Crystal record: KGaSn (P63/mmc)

KGaSn was built from KGaSi (P63/mmc) by replacing Si by Sn.

Structure relaxed by r2SCAN in the program VASP. Relaxed separately: the hybrid HSE06 (VASP), PBEsol (VASP) and the machine-learned potential PET-MAD-S 1.6+D3(BJ).

Computing times, on virtual CPUs of a shared AMD EPYC server
Method | k-points | One run
r2SCAN (VASP) | 7×7×2 | not given
r2SCAN (GPAW) | 7×7×2 | 1.7 min on 2 CPUs
PBEsol (VASP) | 7×7×2 | not given
r2SCAN+D3(BJ) (GPAW) | 7×7×2 | 2.5 min on 2 CPUs
HSE12s (VASP) | 4×4×1 | not given
HSE06 (VASP) | 5×5×2 | not given
PET-MAD-S 1.6+D3(BJ) | n/a | under 1 s on 1 CPU
One run is the wall time to compute the 6-atom cell from scratch, at fixed geometry with those k-points, plus any analysis of its bands, orbitals and charges, which differs between methods. Semilocal runs correct the energies, forces and stresses of HSE06 (VASP) for a coarse k-mesh, and a single run's time leaves them out.

The HSE06 k-mesh is coarse, which can put its gap about 0.05 eV off. A review of the runs doubts the highest phonon at Γ and shear modulus from PBEsol (VASP) and LDA (GPAW), as the smearing may have much effect on the result.

Hexagonal, P63/mmc (No. 194), with a = 4.530 Å, c = 11.102 Å
Sn 2d (2/3, 1/3, 1/4)
K 2a (0, 0, 0)
Ga 2c (1/3, 2/3, 1/4)

At 0 K, r2SCAN finds no imaginary vibration at the zone centre, though LDA in the program GPAW finds a vibration that is very soft or unstable.

Band gap (eV): r2SCAN gives 0.18, HSE06 gives 0.51, PBEsol gives 0.00
Formation energy (eV/atom): r2SCAN gives −0.277, HSE06 gives −0.223, PBEsol gives −0.198, PET-MAD-S 1.6+D3(BJ) gives −0.288
Volume per atom (Å³): r2SCAN gives 32.89, HSE06 gives 33.58, PBEsol gives 32.43, PET-MAD-S 1.6+D3(BJ) gives 31.75
Bulk modulus (GPa): PBEsol gives 22, PET-MAD-S 1.6+D3(BJ) gives 26
Harmonic-mean electron mass (m_e): HSE06 gives 0.035
Harmonic-mean hole mass (m_e): HSE06 gives 0.06
Shear modulus (GPa): PBEsol gives 16, PET-MAD-S 1.6+D3(BJ) gives 20
Debye temperature from elasticity (K): PBEsol gives 207, PET-MAD-S 1.6+D3(BJ) gives 230
Highest TO phonon at Γ (cm⁻¹): r2SCAN gives 231, PBEsol gives 207, PET-MAD-S 1.6+D3(BJ) gives 235

The r2SCAN gap is so narrow that the bands may be crossed or inverted. In GPAW, r2SCAN gives a band gap of 0.26 eV.